Relaxed structures: BaMg2O3

In BaMg2O3, every Mg atom was replaced by Ca, Zn or Sr. Each began in the structure of BaMg2O3, and the atoms and the lattice relaxed within its symmetry.

BaMg2O3 (Immm), relaxed in HSE06 (our DFT code):
{"group": "Immm", "cell": {"a": 3.577, "b": 4.173, "c": 10.586}, "sites": [["Ba", "2a", 0, 0, 0], ["Mg", "4i", 0, 0, 0.309], ["O", "2c", 0, 0, 0.5], ["O", "4j", 0, 0.5, 0.2846]]}

BaMg2O3 (Immm), relaxed in LDA (VASP):
{"group": "Immm", "cell": {"a": 3.517, "b": 4.128, "c": 10.463}, "sites": [["Ba", "2a", 0, 0, 0], ["Mg", "4i", 0, 0, 0.3092], ["O", "2c", 0, 0, 0.5], ["O", "4j", 0, 0.5, 0.2866]]}

BaMg2O3 (Immm), relaxed in MS0 (VASP):
{"group": "Immm", "cell": {"a": 3.593, "b": 4.165, "c": 10.582}, "sites": [["Ba", "2a", 0, 0, 0], ["Mg", "4i", 0, 0, 0.3089], ["O", "2c", 0, 0, 0.5], ["O", "4j", 0, 0.5, 0.2834]]}

BaCa2O3 (Immm), unstable to distortion according to a learned potential, relaxed in PBEsol (our DFT code):
{"group": "Immm", "cell": {"a": 3.606, "b": 4.624, "c": 11.874}, "sites": [["Ba", "2a", 0, 0, 0], ["Ca", "4i", 0, 0, 0.3124], ["O", "2c", 0, 0, 0.5], ["O", "4j", 0, 0.5, 0.3078]]}

BaCa2O3 (Immm), unstable to distortion according to a learned potential, relaxed in r2SCAN (our DFT code):
{"group": "Immm", "cell": {"a": 3.646, "b": 4.655, "c": 11.953}, "sites": [["Ba", "2a", 0, 0, 0], ["Ca", "4i", 0, 0, 0.3122], ["O", "2c", 0, 0, 0.5], ["O", "4j", 0, 0.5, 0.3069]]}

BaCa2O3 (Immm), unstable to distortion according to a learned potential, relaxed in LDA (VASP):
{"group": "Immm", "cell": {"a": 3.555, "b": 4.581, "c": 11.77}, "sites": [["Ba", "2a", 0, 0, 0], ["Ca", "4i", 0, 0, 0.3124], ["O", "2c", 0, 0, 0.5], ["O", "4j", 0, 0.5, 0.3085]]}

BaCa2O3 (Immm), unstable to distortion according to a learned potential, relaxed in MS0 (VASP):
{"group": "Immm", "cell": {"a": 3.662, "b": 4.68, "c": 12.05}, "sites": [["Ba", "2a", 0, 0, 0], ["Ca", "4i", 0, 0, 0.3123], ["O", "2c", 0, 0, 0.5], ["O", "4j", 0, 0.5, 0.308]]}

BaCa2O3 (Immm), unstable to distortion according to a learned potential, relaxed in WC (SIESTA):
{"group": "Immm", "cell": {"a": 3.606, "b": 4.622, "c": 11.895}, "sites": [["Ba", "2a", 0, 0, 0], ["Ca", "4i", 0, 0, 0.3124], ["O", "2c", 0, 0, 0.5], ["O", "4j", 0, 0.5, 0.3082]]}

BaZn2O3 (Immm), relaxed in LDA (VASP):
{"group": "Immm", "cell": {"a": 3.457, "b": 4.263, "c": 10.329}, "sites": [["Ba", "2a", 0, 0, 0], ["O", "2c", 0, 0, 0.5], ["O", "4j", 0, 0.5, 0.2876], ["Zn", "4i", 0, 0, 0.3116]]}

BaZn2O3 (Immm), relaxed in MS0 (VASP):
{"group": "Immm", "cell": {"a": 3.526, "b": 4.331, "c": 10.55}, "sites": [["Ba", "2a", 0, 0, 0], ["O", "2c", 0, 0, 0.5], ["O", "4j", 0, 0.5, 0.2869], ["Zn", "4i", 0, 0, 0.3112]]}

BaZn2O3 (Immm), relaxed in WC (SIESTA):
{"group": "Immm", "cell": {"a": 3.508, "b": 4.257, "c": 10.528}, "sites": [["Ba", "2a", 0, 0, 0], ["O", "2c", 0, 0, 0.5], ["O", "4j", 0, 0.5, 0.2891], ["Zn", "4i", 0, 0, 0.311]]}

BaSr2O3 (Immm), unstable to distortion according to a learned potential, relaxed in HSE06 (our DFT code):
{"group": "Immm", "cell": {"a": 3.727, "b": 4.974, "c": 12.558}, "sites": [["Ba", "2a", 0, 0, 0], ["O", "2c", 0, 0, 0.5], ["O", "4j", 0, 0.5, 0.3173], ["Sr", "4i", 0, 0, 0.3141]]}

BaSr2O3 (Immm), unstable to distortion according to a learned potential, relaxed in PBEsol (our DFT code):
{"group": "Immm", "cell": {"a": 3.685, "b": 4.944, "c": 12.491}, "sites": [["Ba", "2a", 0, 0, 0], ["O", "2c", 0, 0, 0.5], ["O", "4j", 0, 0.5, 0.3181], ["Sr", "4i", 0, 0, 0.314]]}

BaSr2O3 (Immm), unstable to distortion according to a learned potential, relaxed in r2SCAN (our DFT code):
{"group": "Immm", "cell": {"a": 3.721, "b": 4.98, "c": 12.606}, "sites": [["Ba", "2a", 0, 0, 0], ["O", "2c", 0, 0, 0.5], ["O", "4j", 0, 0.5, 0.3175], ["Sr", "4i", 0, 0, 0.314]]}

BaSr2O3 (Immm), unstable to distortion according to a learned potential, relaxed in LDA (VASP):
{"group": "Immm", "cell": {"a": 3.631, "b": 4.902, "c": 12.408}, "sites": [["Ba", "2a", 0, 0, 0], ["O", "2c", 0, 0, 0.5], ["O", "4j", 0, 0.5, 0.3192], ["Sr", "4i", 0, 0, 0.3138]]}

BaSr2O3 (Immm), unstable to distortion according to a learned potential, relaxed in MS0 (VASP):
{"group": "Immm", "cell": {"a": 3.743, "b": 5.007, "c": 12.596}, "sites": [["Ba", "2a", 0, 0, 0], ["O", "2c", 0, 0, 0.5], ["O", "4j", 0, 0.5, 0.3175], ["Sr", "4i", 0, 0, 0.3139]]}

BaSr2O3 (Immm), unstable to distortion according to a learned potential, relaxed in WC (SIESTA):
{"group": "Immm", "cell": {"a": 3.677, "b": 4.931, "c": 12.521}, "sites": [["Ba", "2a", 0, 0, 0], ["O", "2c", 0, 0, 0.5], ["O", "4j", 0, 0.5, 0.3184], ["Sr", "4i", 0, 0, 0.3135]]}
